Computed properties of TiWCAs (P63mc)

This crystal was built from TiNbCAs (P63mc) by replacing Nb by W.

Method
Structure relaxed by r2SCAN in our DFT code. Relaxed separately: the hybrid HSE06 (our DFT code).

Computing times, on virtual CPUs of a shared AMD EPYC server
Method | k-points | One run
r2SCAN (our DFT code) | 14×14×3 | 61 s on 1 CPU
r2SCAN+SOC (our DFT code) | 14×14×3 | 3.4 min on 2 CPUs
r2SCAN-L (VASP) | 14×14×3 | not given
HSE06 (our DFT code) | 11×11×3 | 52 s on 6 CPUs
HSE12+SOC (our DFT code) | 11×11×3 | 4.3 min on 16 CPUs
One run is the wall time to compute the 8-atom cell from scratch, at fixed geometry with those k-points, plus any analysis of its bands, orbitals and charges, which differs between methods.

The formation energy's elemental references include diamond-cubic C. The resistivity is only the part that phonons cause in a perfect, ordered crystal, by the Boltzmann equation with harmonic phonons and no thermal expansion. In tests, half of 74 compounds measured 1.1 to 2 times r2SCAN's value, or 1.2 to 2.1 times PBEsol's, in part from their defects. A quarter measured more, carbides often several times as much, and a few about a third less than was computed. Spin-orbit coupling is left out, and can matter with W: in tests with Ta, W, Re, Ir and Pt, leaving it out put the resistivity 4 to 36% low. The mean over directions is the inverse of the mean conductivity, and is near a polycrystal's value. HSE06 tends to make a metal's bands too wide and its moments too large, so a GGA is often nearer to measurement.

Properties
Property | Method and value
Formation energy (eV/atom) | r2SCAN gives −0.575, HSE06 gives −0.566
Volume per atom (Å³) | r2SCAN gives 13.22, HSE06 gives 12.99
Resistivity from phonons at 300 K (mean over directions), in μΩ cm | r2SCAN gives 30.5

It has no band gap in r2SCAN, and the states at the Fermi level are mainly Ti d and W d. It has none in HSE06 or HSE12+SOC either.

Stability
At 0 K, r2SCAN finds no imaginary vibration in a supercell of 400 atoms.

Structure
The crystal is hexagonal (P63mc). Its primitive cell in fractional coordinates:
a, b, c = 3.234, 3.234, 11.672 Å; α, β, γ = 90°, 90°, 120°
C 0 0 0.4052
C 0 0 0.9052
Ti 0.3333 0.6667 0.9972
Ti 0.6667 0.3333 0.4972
As 0.3333 0.6667 0.6564
As 0.6667 0.3333 0.1564
W 0.3333 0.6667 0.3121
W 0.6667 0.3333 0.8121